Relaxed structures: Sn4GeSi3

In Sn4GeSi3, every Si atom was replaced by C or Pb. Each began in the structure of Sn4GeSi3, and the atoms and the lattice relaxed within its symmetry.

Sn4GeSi3 (Pmm2), relaxed in r2SCAN+SOC:
{"group": "Pmm2", "cell": {"a": 4.244, "b": 4.278, "c": 12.102}, "sites": [["Ge", "1b", 0, 0.5, 0.6201], ["Si", "1a", 0, 0, 0.2651], ["Si", "1c", 0.5, 0, 0.3675], ["Si", "1c", 0.5, 0, 0.8721], ["Sn", "1a", 0, 0, 0.7474], ["Sn", "1b", 0, 0.5, 0.142], ["Sn", "1d", 0.5, 0.5, 0.4915], ["Sn", "1d", 0.5, 0.5, 0.9943]]}

Sn4GeSi3 (Pmm2), relaxed in HSE03:
{"group": "Pmm2", "cell": {"a": 4.245, "b": 4.28, "c": 12.111}, "sites": [["Ge", "1b", 0, 0.5, 0.6202], ["Si", "1a", 0, 0, 0.2646], ["Si", "1c", 0.5, 0, 0.3676], ["Si", "1c", 0.5, 0, 0.8723], ["Sn", "1a", 0, 0, 0.7478], ["Sn", "1b", 0, 0.5, 0.1417], ["Sn", "1d", 0.5, 0.5, 0.4914], ["Sn", "1d", 0.5, 0.5, 0.9945]]}

Sn4GePb3 (Pmm2), relaxed in PBEsol:
{"group": "Pmm2", "cell": {"a": 4.629, "b": 4.635, "c": 13.26}, "sites": [["Ge", "1b", 0, 0.5, 0.627], ["Pb", "1a", 0, 0, 0.2503], ["Pb", "1c", 0.5, 0, 0.3881], ["Pb", "1c", 0.5, 0, 0.8655], ["Sn", "1a", 0, 0, 0.735], ["Sn", "1b", 0, 0.5, 0.1195], ["Sn", "1d", 0.5, 0.5, 0.5186], ["Sn", "1d", 0.5, 0.5, 0.9959]]}

Sn4GePb3 (Pmm2), relaxed in r2SCAN+SOC:
{"group": "Pmm2", "cell": {"a": 4.648, "b": 4.652, "c": 13.327}, "sites": [["Ge", "1b", 0, 0.5, 0.6271], ["Pb", "1a", 0, 0, 0.2502], ["Pb", "1c", 0.5, 0, 0.3881], ["Pb", "1c", 0.5, 0, 0.8656], ["Sn", "1a", 0, 0, 0.7354], ["Sn", "1b", 0, 0.5, 0.1192], ["Sn", "1d", 0.5, 0.5, 0.5186], ["Sn", "1d", 0.5, 0.5, 0.9959]]}

Sn4GePb3 (Pmm2), relaxed in HSE03:
{"group": "Pmm2", "cell": {"a": 4.652, "b": 4.661, "c": 13.318}, "sites": [["Ge", "1b", 0, 0.5, 0.627], ["Pb", "1a", 0, 0, 0.2501], ["Pb", "1c", 0.5, 0, 0.3876], ["Pb", "1c", 0.5, 0, 0.866], ["Sn", "1a", 0, 0, 0.7357], ["Sn", "1b", 0, 0.5, 0.1197], ["Sn", "1d", 0.5, 0.5, 0.5177], ["Sn", "1d", 0.5, 0.5, 0.996]]}
